Crystal record: BaSnNb2O6 (P4/mmm)

This crystal was derived from BaSrTi2O6 (P4/mmm; itself made from BaTiO3 by substitution) by replacing Sr by Sn, then replacing Ti by Zr, then replacing Zr by Nb.

The geometry is from PBEsol (VASP, 520 eV cutoff) under symmetry constraints. Values from the machine-learned potential MACE-MPA-0 follow a separate relaxation.

Computing times, on virtual CPUs of a shared server
Method | k-points | One run
PBEsol (VASP) | 7×7×4 | 2.2 min on 1 CPU
MACE-MPA-0 | n/a | under 1 s on 1 CPU
One run is the wall time to compute the 10-atom cell from scratch, at fixed geometry with those k-points, plus any analysis of its bands, orbitals and charges, which differs between methods.

A machine-learned potential finds that this structure, once disturbed, distorts and gains at least 17 meV per atom. The density of states is a broadened average over interpolated bands, and can be 20% or more from the value at the Fermi level itself.

Formation energy (eV/atom): PBEsol gives −2.493, MACE-MPA-0 gives −2.446
Volume per atom (Å³): PBEsol gives 13.30, MACE-MPA-0 gives 14.13
Bulk modulus (GPa): MACE-MPA-0 gives 175
Density of states at E_F (states/eV per atom): PBEsol gives 0.31

It has no band gap in PBEsol, and the states at the Fermi level are mainly Nb d.

At 0 K, MACE-MPA-0 finds it unstable, with imaginary vibration at the zone centre (down to 36i cm⁻¹).

The crystal is tetragonal (P4/mmm). Its primitive cell in fractional coordinates:
a, b, c = 4.055, 4.055, 8.092 Å; α, β, γ = 90°, 90°, 90°
O 0.5 0 0.7535
O 0 0.5 0.7535
O 0 0 0
O 0.5 0 0.2465
O 0 0.5 0.2465
O 0 0 0.5
Nb 0 0 0.7527
Nb 0 0 0.2473
Sn 0.5 0.5 0
Ba 0.5 0.5 0.5